Crystal record: NbI3Br (C2/m)

NbI3Br was built from TaCl3Br (C2/m) by replacing Cl by I, then replacing Ta by Nb.

HSE06+D3: hybrid DFT (VASP), gave the structure
r2SCAN+D3(BJ): meta-GGA DFT (our DFT code), relaxed for itself
r2SCAN+rVV10: meta-GGA DFT (our DFT code), relaxed for itself
PBE0-1/3: hybrid DFT (our DFT code), at the HSE06+D3 geometry

Computing times, on virtual CPUs of a shared AMD EPYC server
Method | k-points | One run
HSE06+D3 (VASP) | 2×2×2 | not given
r2SCAN+D3(BJ) (our DFT code) | 5×5×4 | 1.7 min on 1 CPU
r2SCAN+rVV10 (our DFT code) | 5×5×4 | 40 s on 2 CPUs
PBE0-1/3 (our DFT code) | 3×3×2 | 72 s on 2 CPUs
PBEsol+DMFT (w2dynamics) | 6×6×6 | not given
One run is the wall time to compute the 10-atom cell from scratch, at fixed geometry with those k-points, plus any analysis of its bands, orbitals and charges, which differs between methods. Semilocal runs correct the energies, forces and stresses of HSE06+D3 (VASP) for a coarse k-mesh, and a single run's time leaves them out. DMFT's k-points and times are for primitive cells, which can have fewer atoms, and one run covers its bands and all the iterations of its loop.

Spin-orbit coupling is left out of the properties listed below, though the crystal holds I. The formation energy's elemental references include the Br2 molecule and the I2 molecule. HSE06+D3 (VASP): In tests on layered crystals, this functional mostly had a layer's own lattice within 1%, but put the layers 2 to 3% too far apart. PBE0-1/3 is a global hybrid on PBE, with a third of exact exchange in place of PBE0's quarter. PBE0-1/3 typically makes a semiconductor's gap 1.1 eV too wide. The HSE06+D3 k-mesh is coarse, which can put its gap about 0.05 eV off.

Monoclinic, C2/m (No. 12), with a = 13.352 Å, b = 7.528 Å, c = 9.444 Å, β = 131.0°
I 4i (0.6872, 0, 0.147), 8j (0.0357, 0.247, 0.313)
Br 4i (0.1992, 0, 0.156)
Nb 4g (0, 0.207, 0)

At 0 K, rVV10 in our DFT code finds no imaginary vibration at the zone centre.

Band gap (eV): HSE06+D3 gives 0.82, r2SCAN+D3(BJ) gives 0.38, r2SCAN+rVV10 gives 0.35, PBE0-1/3 gives 1.94
Formation energy (eV/atom): r2SCAN+D3(BJ) gives −0.946, r2SCAN+rVV10 gives −0.985
Volume per atom (Å³): HSE06+D3 gives 35.84, r2SCAN+D3(BJ) gives 34.63, r2SCAN+rVV10 gives 34.26
Harmonic-mean electron mass (m_e): r2SCAN+D3(BJ) gives 1.677

In HSE06+D3 the gap is nearly direct; the valence edge is mainly I p; the conduction edge is mainly Nb d. Dynamical mean-field theory (PBEsol+DMFT in w2dynamics; U = 3.1 eV and J = 0.48 eV on Nb d; a static U of 3 eV on Br p and 3 eV on I p) describes the paramagnet at 600 K. Such results depend on U and J, and a gap is typically 0.6 eV off. The paramagnet is an insulator, whose states are 53% Nb d just below the gap and 69% just above. It has a gap of about 0.3 eV and no large unscreened d moment.